Relaxed structures: CdZn2S2Se

Hydrostatic pressure was applied to CdZn2S2Se. The atoms and the lattice relaxed at each pressure.

CdZn2S2Se (I-4m2), relaxed in r2SCAN (VASP):
{"group": "I-4m2", "cell": {"a": 3.974, "c": 17.08}, "sites": [["Cd", "2a", 0, 0, 0], ["S", "4f", 0, 0.5, 0.5921], ["Se", "2c", 0, 0.5, 0.25], ["Zn", "4e", 0, 0, 0.3335]]}

CdZn2S2Se (I-4m2), relaxed in MS0 (VASP):
{"group": "I-4m2", "cell": {"a": 3.987, "c": 17.09}, "sites": [["Cd", "2a", 0, 0, 0], ["S", "4f", 0, 0.5, 0.5918], ["Se", "2c", 0, 0.5, 0.25], ["Zn", "4e", 0, 0, 0.3334]]}

CdZn2S2Se (I-4m2), at 1 GPa, relaxed in r2SCAN (VASP):
{"group": "I-4m2", "cell": {"a": 3.954, "c": 17.009}, "sites": [["Cd", "2a", 0, 0, 0], ["S", "4f", 0, 0.5, 0.5921], ["Se", "2c", 0, 0.5, 0.25], ["Zn", "4e", 0, 0, 0.3335]]}

CdZn2S2Se (I-4m2), at 1 GPa, relaxed in PBEsol (VASP):
{"group": "I-4m2", "cell": {"a": 3.933, "c": 16.874}, "sites": [["Cd", "2a", 0, 0, 0], ["S", "4f", 0, 0.5, 0.5918], ["Se", "2c", 0, 0.5, 0.25], ["Zn", "4e", 0, 0, 0.3339]]}

CdZn2S2Se (I-4m2), at 1 GPa, relaxed in MS0 (VASP):
{"group": "I-4m2", "cell": {"a": 3.966, "c": 17.02}, "sites": [["Cd", "2a", 0, 0, 0], ["S", "4f", 0, 0.5, 0.5919], ["Se", "2c", 0, 0.5, 0.25], ["Zn", "4e", 0, 0, 0.3334]]}

CdZn2S2Se (I-4m2), at 2 GPa, relaxed in r2SCAN (VASP):
{"group": "I-4m2", "cell": {"a": 3.935, "c": 16.943}, "sites": [["Cd", "2a", 0, 0, 0], ["S", "4f", 0, 0.5, 0.5922], ["Se", "2c", 0, 0.5, 0.25], ["Zn", "4e", 0, 0, 0.3334]]}

CdZn2S2Se (I-4m2), at 2 GPa, relaxed in PBEsol (VASP):
{"group": "I-4m2", "cell": {"a": 3.914, "c": 16.804}, "sites": [["Cd", "2a", 0, 0, 0], ["S", "4f", 0, 0.5, 0.5918], ["Se", "2c", 0, 0.5, 0.25], ["Zn", "4e", 0, 0, 0.3339]]}

CdZn2S2Se (I-4m2), at 2 GPa, relaxed in MS0 (VASP):
{"group": "I-4m2", "cell": {"a": 3.946, "c": 16.958}, "sites": [["Cd", "2a", 0, 0, 0], ["S", "4f", 0, 0.5, 0.5919], ["Se", "2c", 0, 0.5, 0.25], ["Zn", "4e", 0, 0, 0.3335]]}

CdZn2S2Se (I-4m2), at 3 GPa, relaxed in r2SCAN (VASP):
{"group": "I-4m2", "cell": {"a": 3.917, "c": 16.88}, "sites": [["Cd", "2a", 0, 0, 0], ["S", "4f", 0, 0.5, 0.5923], ["Se", "2c", 0, 0.5, 0.25], ["Zn", "4e", 0, 0, 0.3334]]}

CdZn2S2Se (I-4m2), at 3 GPa, relaxed in PBEsol (VASP):
{"group": "I-4m2", "cell": {"a": 3.897, "c": 16.74}, "sites": [["Cd", "2a", 0, 0, 0], ["S", "4f", 0, 0.5, 0.5919], ["Se", "2c", 0, 0.5, 0.25], ["Zn", "4e", 0, 0, 0.3339]]}

CdZn2S2Se (I-4m2), at 3 GPa, relaxed in MS0 (VASP):
{"group": "I-4m2", "cell": {"a": 3.927, "c": 16.895}, "sites": [["Cd", "2a", 0, 0, 0], ["S", "4f", 0, 0.5, 0.5919], ["Se", "2c", 0, 0.5, 0.25], ["Zn", "4e", 0, 0, 0.3336]]}
